Hexagonal Sc2V3InO9 from first principles

The starting structure is that of InMnO3 (Cmc21), with Mn replaced by V, and the In on one of its sites replaced by Sc.

Method
VASP relaxed the atoms and the lattice in PBE+U, with PBE PAW potentials (O, Sc_sv, V_pv, In_d), a 520 eV cutoff, Gaussian smearing of 0.05 eV, U = 3.25 eV on V d and 5×5×2 k-points along the computed cell's own vectors. r2SCAN was run once at that geometry, with no U, from the same starting spins. The spins are collinear and spin–orbit coupling is left out, so no moment has an orbital part. An atom's moment is the part within a sphere round it, so the atoms' moments needn't add up to the cell's. In a test, such moments on V to Ni lay typically 0.2 to 0.4 μB from measured ordered moments. In a test, a search of spin orders like the one below ended with antiparallel spins for three in four known antiferromagnets, and with parallel ones for seven in eight ferromagnets.

Computing times, on virtual CPUs of a shared Intel Xeon server
Method | k-points | Work | Runs | Total CPU time
PBE+U (VASP) | 5×5×2 | 1 cell of 30 atoms, relaxed | 9 | 20 h
r2SCAN (VASP) | 5×5×2 | 1 cell of 30 atoms, fixed geometry | 1 | 2.8 h
A total includes any relaxation, mostly from another method's geometry, and further runs for band edges, spin states, other properties or references, whose cells and meshes can differ.

The PBE+U formation energy is against the pure elements, each relaxed by the same method but with no U on V. It includes the fitted corrections of Wang et al. (2021) that the Materials Project uses: −0.687 eV for each O and −1.700 eV for each V. In a test on known compounds, such values lay typically 0.05 eV per atom from measured enthalpies, and over 0.18 in one case of ten. It doesn't show whether the crystal is stable against other compounds.

Structure
The crystal is hexagonal (P63cm). Its 30-atom cell in JSON:
{"lattice_angstrom": [[5.1014, -2.9453, 0.0], [5.1014, 2.9453, 0.0], [0.0, 0.0, 12.0018]], "species": ["O", "O", "O", "O", "O", "O", "O", "O", "O", "O", "O", "O", "O", "O", "O", "O", "O", "O", "Sc", "Sc", "Sc", "Sc", "V", "V", "V", "V", "V", "V", "In", "In"], "fractional": [[0.5, 0.5, 0.5161], [0.5, 0.5, 0.0161], [0.8333, 0.8333, 0.4815], [0.1667, 0.1667, 0.4815], [0.1667, 0.1667, 0.9815], [0.8333, 0.8333, 0.9815], [0.8229, 0.1771, 0.338], [0.1771, 0.5, 0.338], [0.5, 0.8229, 0.338], [0.1771, 0.8229, 0.838], [0.8229, 0.5, 0.838], [0.5, 0.1771, 0.838], [0.1432, 0.8568, 0.174], [0.8568, 0.5, 0.174], [0.5, 0.1432, 0.174], [0.8568, 0.1432, 0.674], [0.1432, 0.5, 0.674], [0.5, 0.8568, 0.674], [0.8333, 0.8333, 0.2792], [0.1667, 0.1667, 0.2792], [0.1667, 0.1667, 0.7792], [0.8333, 0.8333, 0.7792], [0.1645, 0.5, 0.5126], [0.5, 0.8355, 0.5126], [0.1645, 0.8355, 0.0126], [0.8355, 0.1645, 0.5126], [0.8355, 0.5, 0.0126], [0.5, 0.1645, 0.0126], [0.5, 0.5, 0.2474], [0.5, 0.5, 0.7474]]}

Spin moments in μB, in the same order of atoms:
PBE+U: −0.01 0.01 0.00 0.00 0.00 0.00 0.00 0.00 0.00 0.00 0.00 0.00 −0.02 0.01 0.01 0.02 −0.01 −0.01 0.00 0.00 0.00 0.00 1.84 1.84 1.80 −1.80 −1.84 −1.84 0.00 0.00
r2SCAN: −0.02 0.02 −0.01 −0.01 0.01 0.01 −0.01 0.01 0.01 0.01 −0.01 −0.01 −0.01 0.01 0.01 0.01 −0.01 −0.01 0.00 0.00 0.00 0.00 1.75 1.75 1.65 −1.65 −1.75 −1.75 0.00 0.00

Results
Net spin moment of the 30-atom cell: PBE+U gives 0.00 μB, r2SCAN gives 0.00 μB
Formation energy: PBE+U gives −2.810 eV/atom
Volume: PBE+U gives 12.02 Å³ per atom

In PBE+U the state given has antiparallel spins that cancel, and a gap at the computed k-points. Its spins started with sizes of 3 μB on V. The crystal was first relaxed from a start with parallel spins, and two other patterns of signs were then tried at that geometry. The lower lay 4 meV per atom of V below the first state, so it was relaxed in its turn and is the one given. The first had parallel spins, with a net moment of 12.00 μB for this cell. So small a difference leaves the true order open. The relaxation kept the symmetry of the atoms and their starting spins. Any distortions of under 0.02 Å were then averaged out. The crystal started in the space group Cmc21 and ended in P63cm. That change may belong to this one state at 0 K, and need not be seen in a sample.